Relaxed structures: TiO2

In TiO2, one Ti atom in 10 was replaced by Sc or Ag. All runs used one cell of 30 atoms, in which the atoms and the lattice relaxed.

TiO2 (I41/amd), relaxed in vdW-DF3-opt1 (Quantum ESPRESSO):
{"group": "I4_1/amd", "origin": 2, "cell": {"a": 3.777, "c": 9.523}, "sites": [["O", "8e", 0, 0.25, 0.1667], ["Ti", "4b", 0, 0.25, 0.375]]}

Sc substituting for Ti in TiO2 (I41/amd), 1 in 10, relaxed in r2SCAN (our DFT code):
{"group": "I-4", "cell": {"a": 8.509, "c": 9.616}, "sites": [["O", "4e", 0, 0, 0.2793], ["O", "4f", 0, 0.5, 0.5415], ["O", "8g", 0.0949, 0.7009, 0.2119], ["O", "8g", 0.1013, 0.1994, 0.0405], ["O", "8g", 0.102, 0.697, 0.7935], ["O", "8g", 0.1068, 0.2072, 0.4509], ["Sc", "2b", 0, 0, 0.5], ["Ti", "2d", 0, 0.5, 0.75], ["Ti", "8g", 0.0985, 0.7005, 0.0015], ["Ti", "8g", 0.1007, 0.1994, 0.2499]]}

Sc substituting for Ti in TiO2 (I41/amd), 1 in 10, relaxed in PBEsol (our DFT code):
{"group": "I-4", "cell": {"a": 8.49, "c": 9.578}, "sites": [["O", "4e", 0, 0, 0.2791], ["O", "4f", 0, 0.5, 0.5412], ["O", "8g", 0.095, 0.7008, 0.2121], ["O", "8g", 0.1013, 0.1993, 0.0401], ["O", "8g", 0.1019, 0.6971, 0.7932], ["O", "8g", 0.1068, 0.2069, 0.4513], ["Sc", "2b", 0, 0, 0.5], ["Ti", "2d", 0, 0.5, 0.75], ["Ti", "8g", 0.0984, 0.7005, 0.0016], ["Ti", "8g", 0.1008, 0.1993, 0.25]]}

Sc substituting for Ti in TiO2 (I41/amd), 1 in 10, relaxed in vdW-DF3-opt1 (Quantum ESPRESSO):
{"group": "I-4", "cell": {"a": 8.506, "c": 9.549}, "sites": [["O", "4e", 0, 0, 0.2783], ["O", "4f", 0, 0.5, 0.5405], ["O", "8g", 0.0952, 0.7007, 0.2128], ["O", "8g", 0.1012, 0.1993, 0.0394], ["O", "8g", 0.102, 0.6971, 0.7924], ["O", "8g", 0.1068, 0.2067, 0.4522], ["Sc", "2b", 0, 0, 0.5], ["Ti", "2d", 0, 0.5, 0.75], ["Ti", "8g", 0.0985, 0.7005, 0.0016], ["Ti", "8g", 0.1008, 0.1993, 0.25]]}

Sc substituting for Ti in TiO2 (I41/amd), 1 in 10, relaxed in r2SCAN+D3(BJ) (our DFT code):
{"group": "I-4", "cell": {"a": 8.497, "c": 9.565}, "sites": [["O", "4e", 0, 0, 0.2786], ["O", "4f", 0, 0.5, 0.541], ["O", "8g", 0.0951, 0.7008, 0.2125], ["O", "8g", 0.1013, 0.1994, 0.0399], ["O", "8g", 0.1021, 0.697, 0.7929], ["O", "8g", 0.1068, 0.207, 0.4516], ["Sc", "2b", 0, 0, 0.5], ["Ti", "2d", 0, 0.5, 0.75], ["Ti", "8g", 0.0986, 0.7004, 0.0015], ["Ti", "8g", 0.1008, 0.1993, 0.2498]]}

Sc substituting for Ti in TiO2 (I41/amd), 1 in 10, relaxed in HSE06 (our DFT code):
{"group": "I-4", "cell": {"a": 8.471, "c": 9.626}, "sites": [["O", "4e", 0, 0, 0.28], ["O", "4f", 0, 0.5, 0.5425], ["O", "8g", 0.0946, 0.7011, 0.211], ["O", "8g", 0.1013, 0.1994, 0.0413], ["O", "8g", 0.1021, 0.6969, 0.7948], ["O", "8g", 0.1071, 0.2075, 0.4495], ["Sc", "2b", 0, 0, 0.5], ["Ti", "2d", 0, 0.5, 0.75], ["Ti", "8g", 0.0986, 0.7003, 0.0016], ["Ti", "8g", 0.1006, 0.1993, 0.2497]]}

Ag substituting for Ti in TiO2 (I41/amd), 1 in 10, spin-polarized, relaxed in r2SCAN (our DFT code):
{"group": "I-4", "cell": {"a": 8.539, "c": 9.57}, "sites": [["Ag", "2b", 0, 0, 0.5], ["O", "4e", 0, 0, 0.2929], ["O", "4f", 0, 0.5, 0.5429], ["O", "8g", 0.097, 0.7004, 0.2111], ["O", "8g", 0.0986, 0.1962, 0.0443], ["O", "8g", 0.0998, 0.699, 0.7925], ["O", "8g", 0.1109, 0.2098, 0.4539], ["Ti", "2d", 0, 0.5, 0.75], ["Ti", "8g", 0.0943, 0.7022, 0.9967], ["Ti", "8g", 0.1037, 0.2066, 0.2521]]}

Ag substituting for Ti in TiO2 (I41/amd), 1 in 10, spin-polarized, relaxed in PBEsol (our DFT code):
{"group": "I-4", "cell": {"a": 8.515, "c": 9.557}, "sites": [["Ag", "2b", 0, 0, 0.5], ["O", "4e", 0, 0, 0.293], ["O", "4f", 0, 0.5, 0.5427], ["O", "8g", 0.0972, 0.7, 0.2109], ["O", "8g", 0.0982, 0.1957, 0.0443], ["O", "8g", 0.1003, 0.6985, 0.7926], ["O", "8g", 0.1115, 0.2094, 0.4536], ["Ti", "2d", 0, 0.5, 0.75], ["Ti", "8g", 0.0946, 0.7018, 0.9968], ["Ti", "8g", 0.1036, 0.2064, 0.2514]]}

Ag substituting for Ti in TiO2 (I41/amd), 1 in 10, spin-polarized, relaxed in r2SCAN+D3(BJ) (our DFT code):
{"group": "I-4", "cell": {"a": 8.526, "c": 9.515}, "sites": [["Ag", "2b", 0, 0, 0.5], ["O", "4e", 0, 0, 0.292], ["O", "4f", 0, 0.5, 0.5421], ["O", "8g", 0.097, 0.7004, 0.2115], ["O", "8g", 0.0986, 0.196, 0.0437], ["O", "8g", 0.0997, 0.699, 0.7917], ["O", "8g", 0.111, 0.2094, 0.4548], ["Ti", "2d", 0, 0.5, 0.75], ["Ti", "8g", 0.0943, 0.7021, 0.997], ["Ti", "8g", 0.1039, 0.2064, 0.2521]]}

Ag substituting for Ti in TiO2 (I41/amd), 1 in 10, spin-polarized, relaxed in HSE06 (our DFT code):
{"group": "I-4", "cell": {"a": 8.497, "c": 9.563}, "sites": [["Ag", "2b", 0, 0, 0.5], ["O", "4e", 0, 0, 0.295], ["O", "4f", 0, 0.5, 0.5442], ["O", "8g", 0.0969, 0.7007, 0.2099], ["O", "8g", 0.099, 0.1968, 0.0451], ["O", "8g", 0.0995, 0.6994, 0.7932], ["O", "8g", 0.1096, 0.21, 0.4535], ["Ti", "2d", 0, 0.5, 0.75], ["Ti", "8g", 0.0945, 0.7023, 0.9968], ["Ti", "8g", 0.1039, 0.2067, 0.2523]]}
